Monoclinic Mo2NiAs from first principles

This crystal was derived from Ta2NiAs (P21/m) by replacing Ta by Mo.

We optimised the atoms and lattice with plane-wave r2SCAN in VASP, keeping the symmetry. For comparison we relaxed it with PBEsol (GPAW) and the machine-learned potential MACE-MPA-0.

Computing times, on virtual CPUs of a shared Intel Xeon server
Method | k-points | One run
r2SCAN (VASP) | 8×11×6 | not given
r2SCAN (GPAW) | 8×11×6 | 8 min on 8 CPUs
PBEsol (GPAW) | 8×11×6 | 2.5 min on 8 CPUs
v2-sregTM (VASP) | 8×11×6 | not given
MACE-MPA-0 | n/a | under 1 s on 1 CPU
PBEsol+DMFT (w2dynamics) | 10×8×6 | not given
One run is the wall time to compute the 8-atom cell from scratch, at fixed geometry with those k-points, plus any analysis of its bands, orbitals and charges, which differs between methods. DMFT's k-points and times are for primitive cells, which can have fewer atoms, and one run covers its bands and all the iterations of its loop.

The cell's proportions changed by 36% as it relaxed. The properties listed below are for a state with no moment on Ni. The density of states is a broadened average over interpolated bands, and can be 20% or more from the value at the Fermi level itself.

Property | Method and value
Formation energy (eV/atom) | r2SCAN gives −0.056, PBEsol gives −0.116, MACE-MPA-0 gives −0.058
Volume per atom (Å³) | r2SCAN gives 14.09, PBEsol gives 13.82, MACE-MPA-0 gives 13.93
Bulk modulus (GPa) | MACE-MPA-0 gives 205
Density of states at E_F (states/eV per atom) | r2SCAN gives 0.52, PBEsol gives 0.60

It has no band gap in r2SCAN, and the states at the Fermi level are mainly Mo d. Dynamical mean-field theory (PBEsol+DMFT in w2dynamics; U = 3.2 eV and J = 0.53 eV on Mo d; U = 8.5 eV and J = 0.93 eV on Ni d; a static U of 2 eV on As p) describes the paramagnet at 600 K. Such results depend on U and J, and some true Mott insulators stay metals. The paramagnet is a Fermi liquid. It has a mass enhancement of 1.2 and no large unscreened d moment.

At 0 K, MACE-MPA-0 finds it unstable, with imaginary vibration in a supercell of 64 atoms (down to 53i cm⁻¹).

The crystal is monoclinic (P21/m). Its primitive cell in extended XYZ format, in Å:
8
Lattice="0 -1.3446 5.0114 3.8944 0 0 0 5.7493 0.0952" pbc="T T T"
Ni 2.921 1.161 3.005
Ni 0.974 3.244 2.101
As 2.921 3.591 3.364
As 0.974 0.814 1.742
Mo 2.921 2.166 0.515
Mo 0.974 2.238 4.591
Mo 2.921 4.957 1.05
Mo 0.974 -0.552 4.057